Ti4In2SiO (P-3m1)

Ti4In2SiO was built from Ti4In2CO (P-3m1; itself made from Ti2AlN by substitution) by replacing C by Si.

Method
PBEsol: plane-wave DFT, gave the structure
MACE-MPA-0: machine-learned potential, relaxed for itself
r2SCAN: meta-GGA DFT, relaxed for itself

Computing times, on virtual CPUs of a shared Intel Xeon (Granite Rapids) server
Method | k-points | One run
PBEsol | 14×14×3 | 77 s on 1 CPU
r2SCAN | 14×14×3 | 2.8 min on 1 CPU
MACE-MPA-0 | n/a | under 1 s on 1 CPU
One run is the wall time to compute the 8-atom cell from scratch, at fixed geometry with those k-points, plus any analysis of its bands, orbitals and charges, which differs between methods.

The density of states is a broadened average over interpolated bands, and can be 20% or more from the value at the Fermi level itself.

Structure
The crystal is trigonal (P-3m1). Its primitive cell in JSON:
{"lattice_angstrom": [[3.2277, 0.0, 0.0], [-1.6138, 2.7953, 0.0], [0.0, 0.0, 14.2926]], "species": ["Si", "O", "Ti", "Ti", "Ti", "Ti", "In", "In"], "fractional": [[0.0, 0.0, 0.0], [0.0, 0.0, 0.5], [0.3333, 0.6667, 0.1089], [0.6667, 0.3333, 0.5697], [0.6667, 0.3333, 0.8911], [0.3333, 0.6667, 0.4303], [0.3333, 0.6667, 0.7304], [0.6667, 0.3333, 0.2696]]}

Properties
Formation energy (eV/atom): PBEsol gives −0.825, MACE-MPA-0 gives −0.787, r2SCAN gives −0.822
Volume per atom (Å³): PBEsol gives 16.12, MACE-MPA-0 gives 16.14, r2SCAN gives 16.55
Bulk modulus (GPa): MACE-MPA-0 gives 111
Density of states at E_F (states/eV per atom): PBEsol gives 0.80, r2SCAN gives 0.75

It has no band gap in PBEsol, and the states at the Fermi level are mainly Ti d.

Stability
At 0 K, MACE-MPA-0 finds it unstable, with imaginary vibration in a supercell of 32 atoms (down to 97i cm⁻¹).